Computed properties of Pt3Ni3As2 (P-4m2)

Pt3Ni3As2 was built from Pt3Ni3Sb2 (P-4m2; itself made from Ni3Fe by substitution) by replacing Sb by Pb, then replacing Pb by As.

Quantum ESPRESSO relaxed the cell in PBEsol, with GBRV 1.5 ultrasoft PBEsol pseudopotentials, cutoffs of 60 Ry for the orbitals and 480 Ry for the density, and Gaussian smearing of 0.1 eV. A copy was also relaxed with the machine-learned potential PET-OMat-S and RPBE (VASP).

Computing times, on virtual CPUs of a shared server
Method | k-points | One run
PBEsol (Quantum ESPRESSO) | 9×9×5 | 2.3 min on 8 CPUs
RPBE (VASP) | 9×9×5 | not given
r2SCAN (VASP) | 9×9×5 | not given
PET-OMat-S | n/a | under 1 s on 1 CPU
One run is the wall time to compute the 8-atom cell from scratch, at fixed geometry with those k-points, plus any analysis of its bands, orbitals and charges, which differs between methods.

A machine-learned potential finds that this structure, once disturbed, distorts and gains at least 68 meV per atom. The density of states is a broadened average over interpolated bands, and can be 20% or more from the value at the Fermi level itself. The properties listed below are for a state with no moment on Ni.

Property | Method and value
Formation energy (eV/atom) | PBEsol gives −0.050, PET-OMat-S gives −0.055
Volume per atom (Å³) | PBEsol gives 13.41, PET-OMat-S gives 14.00, RPBE gives 14.29
Density of states at E_F (states/eV per atom) | PBEsol gives 1.03, RPBE gives 1.13

It has no band gap in PBEsol, and the states at the Fermi level are mainly Ni d and Pt d.

At 0 K, PET-OMat-S finds it unstable, with imaginary vibration at the zone centre (down to 39i cm⁻¹).

Tetragonal, P-4m2 (No. 115), with a = 3.720 Å, c = 7.754 Å
Ni 2g (1/2, 0, 0.284), 1c (1/2, 1/2, 1/2)
As 1a (0, 0, 0), 1d (0, 0, 1/2)
Pt 1b (1/2, 1/2, 0), 2g (0, 1/2, 0.261)